V3Co2Ir (C2/m)

This crystal was modelled from VIr (P4/mmm) by replacing 66.7% of the Ir by Co in an ordered pattern.

Method
Our DFT code relaxed the cell in r2SCAN, with our DFT code's soft PAW datasets, plane waves to 500 eV, Gaussian smearing of 0.1 eV. A copy was also relaxed with the hybrid HSE06 (our DFT code) and PBEsol (our DFT code).

Computing times, on virtual CPUs of a shared AMD EPYC server
Method | k-points | One run
r2SCAN (our DFT code) | 11×11×8 | 2 min on 1 CPU
PBEsol (our DFT code) | 11×11×8 | 87 s on 1 CPU
HSE06 (our DFT code) | 9×9×7 | 2.8 min on 6 CPUs
RPA@r2SCAN (VASP) | n/a | not given
One run is the wall time to compute the 6-atom cell from scratch, at fixed geometry with those k-points, plus any analysis of its bands, orbitals and charges, which differs between methods. The RPA's time for a cell covers about twenty starts of its program, on the primitive cell and several k-meshes, which count as one run.

The properties listed below are for a state with no moment on Co. HSE06 tends to make a metal's bands too wide and its moments too large, so a GGA is often nearer to measurement. The density of states is a broadened average over interpolated bands, and can be 20% or more from the value at the Fermi level itself.

Structure
data_V3Co2Ir
_symmetry_space_group_name_H-M 'C2/m'
_symmetry_Int_Tables_number 12
_cell_length_a 7.969
_cell_length_b 3.719
_cell_length_c 5.134
_cell_angle_alpha 90
_cell_angle_beta 105.54
_cell_angle_gamma 90
loop_
_atom_site_label
_atom_site_fract_x
_atom_site_fract_y
_atom_site_fract_z
V1 0 0 0
V2 0.6668 0 0.3153
Co1 0.3295 0 0.1619
Ir1 0 0 0.5

Properties
Property | r2SCAN | HSE06 | PBEsol
Formation energy (eV/atom) | −0.214 | −0.060 | −0.283
Volume per atom (Å³) | 12.21 | 12.04 | 12.04
Bulk modulus (GPa) | n/a | n/a | 264
Density of states within 0.4 eV of E_F (states/eV per atom) | 1.09 | 0.76 | 1.15
Shear modulus (GPa) | n/a | n/a | 94
Debye temperature from elasticity (K) | n/a | n/a | 434

It has no band gap in r2SCAN, and the states at the Fermi level are mainly V d and Co d. It has none in HSE06 either.

Stability
At 0 K, r2SCAN finds no imaginary vibration at the zone centre. Its r2SCAN energy of mixing from VIr and VCo in the P4/mmm structure is −6 meV/atom. The RPA's numerical error is about 5 meV per atom in a crystal with a clear gap and 15 in one without, or at times three times that, so it doesn't resolve smaller differences. Its formation energies count from magnetic elements whose own energies can be 0.1 to 0.2 eV per atom off. In RPA@r2SCAN (VASP), at the r2SCAN geometry, this crystal's formation energy from the elements is −0.234 eV/atom, and its energy of mixing from VIr and VCo in the P4/mmm structure is −14.8 meV/atom.